Relaxed structures: YI3

Sheets with different numbers of (0001) layers were taken from layered YI3, stacked as in the bulk. Each sheet stands free in vacuum, and its atoms and in-plane lattice relaxed.

YI3 (R-3), relaxed in HSE06+D3 (VASP):
{"group": "R-3", "cell": {"a": 7.586, "c": 21.559}, "sites": [["I", "18f", 0.0006, 0.3507, 0.4188], ["Y", "6c", 0, 0, 0.1664]]}

YI3 (R-3), relaxed in rev-vdW-DF2 (Quantum ESPRESSO):
{"group": "R-3", "cell": {"a": 7.485, "c": 20.84}, "sites": [["I", "18f", 0.0008, 0.6591, 0.4158], ["Y", "6c", 0, 0, 0.1664]]}

YI3 (R-3), relaxed in r2SCAN+D3(BJ) (VASP):
{"group": "R-3", "cell": {"a": 7.523, "c": 20.937}, "sites": [["I", "18f", 0.0008, 0.3443, 0.4163], ["Y", "6c", 0, 0, 0.1663]]}

YI3 (R-3), relaxed in SCAN+rVV10 (VASP):
{"group": "R-3", "cell": {"a": 7.516, "c": 20.871}, "sites": [["I", "18f", 0.0009, 0.3437, 0.4161], ["Y", "6c", 0, 0, 0.1663]]}

A sheet of YI3 (R-3), 1 layer, relaxed in HSE06+D3 (VASP):
8
Lattice="7.6123 0 0 -3.8061 6.5924 0 0 0 16.5095" pbc="T T F"
I 2.463 0.13 6.498
I 6.269 2.068 6.498
I 2.687 4.395 6.498
Y 0 0 8.255
Y 3.806 2.197 8.255
I 5.15 0.13 10.011
I 1.344 2.068 10.011
I 4.925 4.395 10.011

A sheet of YI3 (R-3), 1 layer, relaxed in rev-vdW-DF2 (Quantum ESPRESSO):
8
Lattice="7.5137 0 0 -3.7569 6.5071 0 0 0 16.5095" pbc="T T F"
I 2.463 0.072 6.497
I 6.22 2.097 6.497
I 2.588 4.338 6.497
Y 0 0 8.255
Y 3.757 2.169 8.255
I 5.051 0.072 10.013
I 1.294 2.097 10.013
I 4.926 4.338 10.013

A sheet of YI3 (R-3), 1 layer, relaxed in r2SCAN+D3(BJ) (VASP):
8
Lattice="7.5539 0 0 -3.777 6.5419 0 0 0 16.5095" pbc="T T F"
I 2.467 0.088 6.496
I 6.244 2.093 6.496
I 2.619 4.361 6.496
Y 0 0 8.255
Y 3.777 2.181 8.255
I 5.087 0.088 10.013
I 1.31 2.093 10.013
I 4.935 4.361 10.013

A sheet of YI3 (R-3), 1 layer, relaxed in SCAN+rVV10 (VASP):
8
Lattice="7.5383 0 0 -3.7692 6.5284 0 0 0 16.5095" pbc="T T F"
I 2.463 0.085 6.497
I 6.233 2.091 6.497
I 2.611 4.352 6.497
Y 0 0 8.255
Y 3.769 2.176 8.255
I 5.075 0.085 10.013
I 1.306 2.091 10.013
I 4.927 4.352 10.013

A sheet of YI3 (R-3), 2 layers, relaxed in HSE06+D3 (VASP):
16
Lattice="7.6067 0 0 -3.8033 6.5876 0 0 0 23.4555" pbc="T T F"
I 2.463 0.128 6.403
I 6.264 2.069 6.403
I 2.683 4.39 6.403
Y 0 0 8.155
Y 3.803 2.196 8.161
I 5.14 0.115 9.904
I 1.332 2.079 9.904
I 4.937 4.394 9.904
I -1.332 2.313 13.552
I 2.466 4.277 13.552
I -1.134 6.585 13.552
Y 3.803 2.196 15.295
Y 0 4.392 15.3
I 4.924 0.002 17.053
I 1.343 2.322 17.053
I 5.143 4.263 17.053

A sheet of YI3 (R-3), 2 layers, relaxed in rev-vdW-DF2 (Quantum ESPRESSO):
16
Lattice="7.4992 0 0 -3.7496 6.4945 0 0 0 23.4555" pbc="T T F"
I 2.463 0.068 6.491
I 6.209 2.099 6.491
I 2.577 4.328 6.491
Y 0 0 8.247
Y 3.75 2.165 8.254
I 5.035 0.055 10.004
I 1.28 2.106 10.004
I 4.934 4.333 10.004
I -1.28 2.223 13.451
I 2.464 4.274 13.451
I -1.184 6.491 13.451
Y 3.75 2.165 15.202
Y 0 4.33 15.209
I 4.922 0.002 16.965
I 1.291 2.231 16.965
I 5.036 4.261 16.965

A sheet of YI3 (R-3), 2 layers, relaxed in r2SCAN+D3(BJ) (VASP):
16
Lattice="7.5376 0 0 -3.7688 6.5277 0 0 0 23.4555" pbc="T T F"
I 2.467 0.083 6.469
I 6.232 2.095 6.469
I 2.607 4.35 6.469
Y 0 0 8.224
Y 3.769 2.176 8.231
I 5.07 0.072 9.98
I 1.296 2.1 9.98
I 4.94 4.355 9.98
I -1.296 2.251 13.475
I 2.467 4.28 13.475
I -1.171 6.524 13.475
Y 3.769 2.176 15.225
Y 0 4.352 15.231
I 4.93 0.002 16.987
I 1.305 2.257 16.987
I 5.071 4.269 16.987
